Crystal record: W4Ru6NiPt (P1)

This crystal was modelled from W2Mo3Ni (Cm; itself made from Mo by substitution) by replacing Mo by Ru, then replacing 50% of the Ni by Pt in an ordered pattern.

We optimised the atoms and lattice with plane-wave r2SCAN in our DFT code. For comparison we relaxed it with the hybrid HSE06 (our DFT code) and the machine-learned potential MACE-MPA-0.

Computing times, on virtual CPUs of a shared AMD EPYC server
Method | k-points | One run
r2SCAN (our DFT code) | 7×6×5 | 2.6 min on 2 CPUs
r2SCAN (VASP) | 7×6×5 | not given
r2SCAN+rVV10 (our DFT code) | 7×6×5 | 91 s on 2 CPUs
HSE06 (our DFT code) | 7×6×5 | 2.4 min on 8 CPUs
MACE-MPA-0 | n/a | under 1 s on 1 CPU
One run is the wall time to compute the 12-atom cell from scratch, at fixed geometry with those k-points, plus any analysis of its bands, orbitals and charges, which differs between methods.

The properties listed below are for a state with no moment on Ni. HSE06 tends to make a metal's bands too wide and its moments too large, so a GGA is often nearer to measurement. The density of states is a broadened average over interpolated bands, and can be 20% or more from the value at the Fermi level itself.

The crystal is triclinic (P1). Its primitive cell in fractional coordinates:
a, b, c = 4.723, 5.431, 7.227 Å; α, β, γ = 100.69°, 83.57°, 73.22°
Pt 0.5042 0.9165 0.1713
Ni 0.5014 0.4181 0.1735
Ru 0.011 0.9952 0.9878
Ru 0.0147 0.492 0.9921
Ru 0.9898 0.1702 0.669
Ru 0.9923 0.6694 0.6673
Ru 0.4948 0.0886 0.8335
Ru 0.4916 0.5818 0.8364
W 0.0083 0.8258 0.3241
W 0.0015 0.3317 0.319
W 0.4957 0.7548 0.5162
W 0.4947 0.256 0.5098

Formation energy (eV/atom): r2SCAN gives 0.112, HSE06 gives 0.139, MACE-MPA-0 gives 0.066
Volume per atom (Å³): r2SCAN gives 14.31, HSE06 gives 14.15, MACE-MPA-0 gives 14.64
Bulk modulus (GPa): MACE-MPA-0 gives 258
Density of states within 0.4 eV of E_F (states/eV per atom): r2SCAN gives 0.96, HSE06 gives 0.71

It has no band gap in r2SCAN, and the states at the Fermi level are mainly Ru d and W d. It has none in HSE06 either.

At 0 K, MACE-MPA-0 finds no imaginary vibration in a supercell of 48 atoms. In r2SCAN it is unstable against its elements.